Relaxed structures: Fe2PtNiN

In Fe2PtNiN at 10 GPa, every Fe atom was replaced by Mn, Co, Ga or Ru. Each began in the structure of Fe2PtNiN, and the atoms and the lattice relaxed at 10 GPa within its symmetry.

Fe2PtNiN (P4/mmm), at 10 GPa, spin-polarized, relaxed in r2SCAN:
{"group": "P4/mmm", "cell": {"a": 3.798, "c": 3.742}, "sites": [["Fe", "2e", 0, 0.5, 0.5], ["N", "1b", 0, 0, 0.5], ["Ni", "1a", 0, 0, 0], ["Pt", "1c", 0.5, 0.5, 0]]}

Fe2PtNiN (P4/mmm), at 10 GPa, spin-polarized, relaxed in HSE06:
{"group": "P4/mmm", "cell": {"a": 3.861, "c": 3.727}, "sites": [["Fe", "2e", 0, 0.5, 0.5], ["N", "1b", 0, 0, 0.5], ["Ni", "1a", 0, 0, 0], ["Pt", "1c", 0.5, 0.5, 0]]}

Mn2PtNiN (P4/mmm), at 10 GPa, spin-polarized, relaxed in r2SCAN:
{"group": "P4/mmm", "cell": {"a": 3.917, "c": 3.725}, "sites": [["Mn", "2e", 0, 0.5, 0.5], ["N", "1b", 0, 0, 0.5], ["Ni", "1a", 0, 0, 0], ["Pt", "1c", 0.5, 0.5, 0]]}

Mn2PtNiN (P4/mmm), at 10 GPa, spin-polarized, relaxed in PBEsol:
{"group": "P4/mmm", "cell": {"a": 3.766, "c": 3.75}, "sites": [["Mn", "2e", 0, 0.5, 0.5], ["N", "1b", 0, 0, 0.5], ["Ni", "1a", 0, 0, 0], ["Pt", "1c", 0.5, 0.5, 0]]}

Mn2PtNiN (P4/mmm), at 10 GPa, spin-polarized, relaxed in HSE06:
{"group": "P4/mmm", "cell": {"a": 3.943, "c": 3.75}, "sites": [["Mn", "2e", 0, 0.5, 0.5], ["N", "1b", 0, 0, 0.5], ["Ni", "1a", 0, 0, 0], ["Pt", "1c", 0.5, 0.5, 0]]}

Co2PtNiN (P4/mmm), at 10 GPa, spin-polarized, relaxed in r2SCAN:
{"group": "P4/mmm", "cell": {"a": 3.709, "c": 3.793}, "sites": [["Co", "2e", 0, 0.5, 0.5], ["N", "1b", 0, 0, 0.5], ["Ni", "1a", 0, 0, 0], ["Pt", "1c", 0.5, 0.5, 0]]}

Co2PtNiN (P4/mmm), at 10 GPa, spin-polarized, relaxed in PBEsol:
{"group": "P4/mmm", "cell": {"a": 3.683, "c": 3.757}, "sites": [["Co", "2e", 0, 0.5, 0.5], ["N", "1b", 0, 0, 0.5], ["Ni", "1a", 0, 0, 0], ["Pt", "1c", 0.5, 0.5, 0]]}

Co2PtNiN (P4/mmm), at 10 GPa, spin-polarized, relaxed in HSE06:
{"group": "P4/mmm", "cell": {"a": 3.789, "c": 3.806}, "sites": [["Co", "2e", 0, 0.5, 0.5], ["N", "1b", 0, 0, 0.5], ["Ni", "1a", 0, 0, 0], ["Pt", "1c", 0.5, 0.5, 0]]}

Ga2PtNiN (P4/mmm), at 10 GPa, relaxed in r2SCAN:
{"group": "P4/mmm", "cell": {"a": 4.032, "c": 3.687}, "sites": [["Ga", "2e", 0, 0.5, 0.5], ["N", "1b", 0, 0, 0.5], ["Ni", "1a", 0, 0, 0], ["Pt", "1c", 0.5, 0.5, 0]]}

Ga2PtNiN (P4/mmm), at 10 GPa, relaxed in PBEsol:
{"group": "P4/mmm", "cell": {"a": 4.04, "c": 3.653}, "sites": [["Ga", "2e", 0, 0.5, 0.5], ["N", "1b", 0, 0, 0.5], ["Ni", "1a", 0, 0, 0], ["Pt", "1c", 0.5, 0.5, 0]]}

Ga2PtNiN (P4/mmm), at 10 GPa, relaxed in HSE06:
{"group": "P4/mmm", "cell": {"a": 4.036, "c": 3.667}, "sites": [["Ga", "2e", 0, 0.5, 0.5], ["N", "1b", 0, 0, 0.5], ["Ni", "1a", 0, 0, 0], ["Pt", "1c", 0.5, 0.5, 0]]}

Ru2PtNiN (P4/mmm), at 10 GPa, relaxed in r2SCAN:
{"group": "P4/mmm", "cell": {"a": 3.927, "c": 3.81}, "sites": [["N", "1b", 0, 0, 0.5], ["Ni", "1a", 0, 0, 0], ["Pt", "1c", 0.5, 0.5, 0], ["Ru", "2e", 0, 0.5, 0.5]]}

Ru2PtNiN (P4/mmm), at 10 GPa, relaxed in PBEsol:
{"group": "P4/mmm", "cell": {"a": 3.905, "c": 3.795}, "sites": [["N", "1b", 0, 0, 0.5], ["Ni", "1a", 0, 0, 0], ["Pt", "1c", 0.5, 0.5, 0], ["Ru", "2e", 0, 0.5, 0.5]]}

Ru2PtNiN (P4/mmm), at 10 GPa, relaxed in HSE06:
{"group": "P4/mmm", "cell": {"a": 3.901, "c": 3.804}, "sites": [["N", "1b", 0, 0, 0.5], ["Ni", "1a", 0, 0, 0], ["Pt", "1c", 0.5, 0.5, 0], ["Ru", "2e", 0, 0.5, 0.5]]}
